Computed properties of Hf2Fe2Ir4CoNi3Ga4 (Fmm2)

This crystal was built from HfFeIr2Co2Ga2 (P-4m2) by replacing 75% of the Co by Ni in an ordered pattern.

Method
Structure relaxed by PBEsol in the program VASP. Relaxed separately: the machine-learned potential MACE-MPA-0.

Computing times, on virtual CPUs of a shared Intel Xeon server
Method | k-points | One run
PBEsol (VASP) | 6×6×6 | 4.4 min on 16 CPUs
MACE-MPA-0 | n/a | under 1 s on 1 CPU
One run is the wall time to compute the 16-atom cell from scratch, at fixed geometry with those k-points, plus any analysis of its bands, orbitals and charges, which differs between methods.

The density of states is a broadened average over interpolated bands, and can be 20% or more from the value at the Fermi level itself. The spins were started parallel, and another order may lie lower.

Structure
The crystal is orthorhombic, Fmm2 (No. 42), with a = 7.911 Å, b = 7.922 Å, c = 13.685 Å. Its sites are Fe 8d (0.247, 0, 0.0015); Ni 8b (1/4, 1/4, 0.3871), 4a (0, 0, 0.6124); Co 4a (0, 0, 0.1126); Ga 8d (0.250, 0, 0.2487), 8c (0, 0.248, 0.0003); Hf 8c (0, 0.248, 0.2497); Ir 8b (1/4, 1/4, 0.1189), 4a (0, 0, 0.3832), 4a (0, 0, 0.8796).

Stability
At 0 K, MACE-MPA-0 finds no imaginary vibration in a supercell of 64 atoms.

Properties
Property | Method and value
Formation energy (eV/atom) | PBEsol gives −0.471, MACE-MPA-0 gives −0.453
Spin moment per atom (μB) | PBEsol gives 0.36
Volume per atom (Å³) | PBEsol gives 13.40, MACE-MPA-0 gives 14.11
Bulk modulus (GPa) | MACE-MPA-0 gives 195
Density of states within 0.4 eV of E_F (states/eV per atom) | PBEsol gives 0.61

It has no band gap in PBEsol.